Hexagonal V4GaC2P from first principles

This crystal was built from V4AlC2P (P-6m2) by replacing Al by Ga.

r2SCAN: meta-GGA DFT (our DFT code), gave the structure
HSE06: hybrid DFT (our DFT code), relaxed for itself
PBEsol: plane-wave DFT (our DFT code), relaxed for itself

Computing times, on virtual CPUs of a shared AMD EPYC server
Method | k-points | One run
r2SCAN (our DFT code) | 15×15×3 | 42 s on 1 CPU
PBEsol (our DFT code) | 15×15×3 | 30 s on 1 CPU
OFR2 (VASP) | 15×15×3 | not given
r2SCAN+D3(BJ)-ATM (our DFT code) | 15×15×3 | 26 s on 1 CPU
HSE06 (our DFT code) | 12×12×3 | 50 s on 4 CPUs
PBEsol+DMFT (w2dynamics) | 20×20×4 | not given
One run is the wall time to compute the 8-atom cell from scratch, at fixed geometry with those k-points, plus any analysis of its bands, orbitals and charges, which differs between methods. DMFT's k-points and times are for primitive cells, which can have fewer atoms, and one run covers its bands and all the iterations of its loop.

The formation energy's elemental references include diamond-cubic C and orthorhombic P. The resistivity is only the part that phonons cause in a perfect, ordered crystal, by the Boltzmann equation with harmonic phonons and no thermal expansion. In tests, half of 74 compounds measured 1.1 to 2 times r2SCAN's value, or 1.2 to 2.1 times PBEsol's, in part from their defects. A quarter measured more, carbides often several times as much, and a few about a third less than was computed. The mean over directions is the inverse of the mean conductivity, and is near a polycrystal's value. HSE06 tends to make a metal's bands too wide and its moments too large, so a GGA is often nearer to measurement.

data_V4GaC2P
_symmetry_space_group_name_H-M 'P-6m2'
_symmetry_Int_Tables_number 187
_cell_length_a 2.992
_cell_length_b 2.992
_cell_length_c 11.779
_cell_angle_alpha 90
_cell_angle_beta 90
_cell_angle_gamma 120
loop_
_atom_site_label
_atom_site_fract_x
_atom_site_fract_y
_atom_site_fract_z
C1 0.3333 0.6667 0.2633
Ga1 0.6667 0.3333 0
P1 0 0 0.5
V1 0.6667 0.3333 0.3601
V2 0 0 0.1757

Formation energy (eV/atom): r2SCAN gives −0.717, HSE06 gives −0.758, PBEsol gives −0.707
Volume per atom (Å³): r2SCAN gives 11.42, HSE06 gives 11.17, PBEsol gives 11.20
Resistivity from phonons at 300 K (mean over directions), in μΩ cm: r2SCAN gives 28.0, PBEsol gives 20.8
Bulk modulus (GPa): PBEsol gives 210

It has no band gap in r2SCAN, and the states at the Fermi level are mainly V d. It has none in HSE06 either. Dynamical mean-field theory (PBEsol+DMFT in w2dynamics; U = 4.9 eV and J = 0.64 eV on V d; a static U of 2 eV on P p) describes the paramagnet at 600 K. Such results depend on U and J, and some true Mott insulators stay metals. The paramagnet is a Fermi liquid. It has a mass enhancement of 1.2 and no large unscreened d moment.

At 0 K, r2SCAN finds no imaginary vibration in a supercell of 400 atoms.